Computed properties of MgHg5S6 (P3m1)

MgHg5S6 was derived from MgZn5S6 (P3m1; itself made from ZnS by substitution) by replacing Zn by Hg.

Quantum ESPRESSO relaxed the cell in PBEsol, with GBRV 1.5 ultrasoft PBEsol pseudopotentials, cutoffs of 45 Ry for the orbitals and 360 Ry for the density, and Gaussian smearing of 0.02 eV. A copy was also relaxed with the machine-learned potential PET-OMat-S.

Computing times, on virtual CPUs of a shared server
Method | k-points | One run
PBEsol (Quantum ESPRESSO) | 7×7×1 | 3.1 min on 4 CPUs
PET-OMat-S | n/a | under 1 s on 1 CPU
One run is the wall time to compute the 12-atom cell from scratch, at fixed geometry with those k-points, plus any analysis of its bands, orbitals and charges, which differs between methods.

The formation energy's elemental references include the S8 molecule.

data_MgHg5S6
_symmetry_space_group_name_H-M 'P3m1'
_symmetry_Int_Tables_number 156
_cell_length_a 4.143
_cell_length_b 4.143
_cell_length_c 20.171
_cell_angle_alpha 90
_cell_angle_beta 90
_cell_angle_gamma 120
loop_
_atom_site_label
_atom_site_fract_x
_atom_site_fract_y
_atom_site_fract_z
Mg1 0.3333 0.6667 0.3313
S1 0.3333 0.6667 0.1286
S2 0.6667 0.3333 0.2986
S3 0.3333 0.6667 0.4533
S4 0.6667 0.3333 0.6218
S5 0.3333 0.6667 0.7906
S6 0.6667 0.3333 0.9596
Hg1 0.3333 0.6667 0.0021
Hg2 0.6667 0.3333 0.172
Hg3 0.6667 0.3333 0.4952
Hg4 0.3333 0.6667 0.6639
Hg5 0.6667 0.3333 0.8331

Method | Formation energy (eV/atom) | Volume per atom (Å³) | Bulk modulus (GPa)
PBEsol | −0.380 | 24.98 | n/a
PET-OMat-S | −0.335 | 26.33 | 50

It has no band gap in PBEsol. Local-orbital BLYP+D3 in the program SIESTA disagrees on the formation energy, giving −0.604 eV/atom.

At 0 K, PET-OMat-S finds no imaginary vibration in a supercell of 48 atoms.